Relaxed structures: FeCoPd

Films of FeCoPd with (100) faces were cut to different thicknesses. Each has the bulk's composition, and bare surfaces. The in-plane lattice was held at the bulk's, and all atoms relaxed.

The (100) surface of FeCoPd (I4mm), 4.3 Å film, spin-polarized, relaxed in PBE (Quantum ESPRESSO):
9
Lattice="2.8154 0 0 0 9.8522 0 0 0 15.8924" pbc="T T F"
Pd 1.408 4.951 6.243
Fe 1.408 2.009 6.798
Co 1.408 7.846 6.811
Co 0 3.534 7.946
Fe 0 6.284 7.946
Pd 0 9.833 7.946
Fe 1.408 2.009 9.095
Co 1.408 7.846 9.081
Pd 1.408 4.951 9.65

The (100) surface of FeCoPd (I4mm), 5.8 Å film, spin-polarized, relaxed in PBE (Quantum ESPRESSO):
12
Lattice="2.8154 0 0 0 9.8522 0 0 0 17.3387" pbc="T T F"
Pd 1.408 4.921 6.595
Fe 1.408 2.247 6.815
Co 1.408 7.643 6.862
Pd 0 0.001 7.233
Co 0 3.484 8.264
Fe 0 6.336 8.255
Fe 1.408 1.41 9.083
Co 1.408 8.41 9.074
Pd 1.408 4.927 10.106
Co 0 2.717 10.476
Fe 0 7.173 10.524
Pd 0 9.847 10.744

The (100) surface of FeCoPd (I4mm), 7.2 Å film, spin-polarized, relaxed in PBE (Quantum ESPRESSO):
15
Lattice="2.8154 0 0 0 9.8522 0 0 0 18.7849" pbc="T T F"
Fe 1.408 2.095 6.517
Pd 1.408 4.864 6.671
Co 1.408 7.94 6.91
Pd 0 0.145 7.63
Co 0 3.015 8.06
Fe 0 6.615 8.099
Fe 1.408 1.522 9.392
Pd 1.408 4.798 9.392
Co 1.408 8.371 9.392
Co 0 3.015 10.725
Fe 0 6.615 10.686
Pd 0 0.145 11.154
Co 1.408 7.94 11.875
Pd 1.408 4.864 12.114
Fe 1.408 2.095 12.268
